Relaxed structures: Sn2NiF6

In Sn2NiF6, the spins of the Ni atoms were started parallel, alternating in sign from one plane of Ni to the next, or absent. Indices refer to the conventional cell of the ordered crystal (P-3). The atoms, the lattice and the sizes of the moments relaxed in each state.

Sn2NiF6 (P-3), spins ferromagnetic, relaxed in rVV10:
{"group": "P-3", "cell": {"a": 5.852, "c": 4.148}, "sites": [["F", "6g", 0.0975, 0.7488, 0.2291], ["Ni", "1a", 0, 0, 0], ["Sn", "2d", "1/3", "2/3", 0.7626]]}

Sn2NiF6 (P-3), spins alternating (0001) planes, relaxed in r2SCAN+rVV10:
{"group": "P-3", "cell": {"a": 5.8, "c": 4.266}, "sites": [["F", "6g", 0.1155, 0.7624, 0.2107], ["Ni", "1a", 0, 0, 0], ["Sn", "2d", "1/3", "2/3", 0.8307]]}

Sn2NiF6 (P-3), spins alternating (0001) planes, relaxed in rVV10:
{"group": "P-3", "cell": {"a": 5.852, "c": 4.148}, "sites": [["F", "6g", 0.0974, 0.3487, 0.771], ["Ni", "1a", 0, 0, 0], ["Sn", "2d", "1/3", "2/3", 0.2375]]}

Sn2NiF6 (started in P-3), spins alternating (10-10) planes, relaxed in r2SCAN+rVV10:
{"group": "P-1", "cell": {"a": 4.266, "b": 5.8, "c": 5.8, "alpha": 60.0, "beta": 89.98, "gamma": 89.99}, "sites": [["F", "2i", 0.2106, 0.6469, 0.1155], ["F", "2i", 0.2108, 0.1155, 0.2375], ["F", "2i", 0.2108, 0.2376, 0.6469], ["Ni", "1a", 0, 0, 0], ["Sn", "2i", 0.1693, 0.6667, 0.6666]]}

Sn2NiF6 (started in P-3), spins alternating (10-10) planes, relaxed in rVV10:
{"group": "P-1", "cell": {"a": 4.149, "b": 5.852, "c": 5.852, "alpha": 119.99, "beta": 90.0, "gamma": 90.01}, "sites": [["F", "2i", 0.2289, 0.9024, 0.2511], ["F", "2i", 0.2289, 0.7489, 0.6513], ["F", "2i", 0.229, 0.3488, 0.0976], ["Ni", "1a", 0, 0, 0], ["Sn", "2i", 0.2367, 0.3333, 0.6667]]}

Sn2NiF6 (started in P-3), spins alternating (10-11) planes, relaxed in r2SCAN+rVV10:
{"group": "P-1", "cell": {"a": 4.266, "b": 5.801, "c": 5.801, "alpha": 120.0, "beta": 90.01, "gamma": 90.01}, "sites": [["F", "2i", 0.2107, 0.2376, 0.3531], ["F", "2i", 0.2107, 0.647, 0.8845], ["F", "2i", 0.2107, 0.1157, 0.7626], ["Ni", "1a", 0, 0, 0], ["Sn", "2i", 0.169, 0.6667, 0.3334]]}

Sn2NiF6 (started in P-3), spins alternating (10-11) planes, relaxed in rVV10:
{"group": "P-1", "cell": {"a": 5.852, "b": 7.173, "c": 7.174, "alpha": 70.68, "beta": 65.93, "gamma": 65.93}, "sites": [["F", "2i", 0.0975, 0.2401, 0.0112], ["F", "2i", 0.0976, 0.7401, 0.5111], ["F", "2i", 0.2512, 0.44, 0.2112], ["F", "2i", 0.2512, 0.9401, 0.7112], ["F", "2i", 0.3487, 0.3367, 0.5657], ["F", "2i", 0.3488, 0.8368, 0.0656], ["Ni", "1a", 0, 0, 0], ["Ni", "1g", 0, 0.5, 0.5], ["Sn", "2i", 0.3333, 0.5484, 0.785], ["Sn", "2i", 0.3334, 0.0482, 0.2851]]}

Sn2NiF6 (P-3), no spin, relaxed in r2SCAN+rVV10:
{"group": "P-3", "cell": {"a": 5.782, "c": 4.307}, "sites": [["F", "6g", 0.1204, 0.7665, 0.2074], ["Ni", "1a", 0, 0, 0], ["Sn", "2d", "1/3", "2/3", 0.8317]]}

Sn2NiF6 (P-3), no spin, relaxed in rVV10:
{"group": "P-3", "cell": {"a": 5.843, "c": 4.145}, "sites": [["F", "6g", 0.097, 0.7485, 0.2292], ["Ni", "1a", 0, 0, 0], ["Sn", "2d", "1/3", "2/3", 0.7581]]}
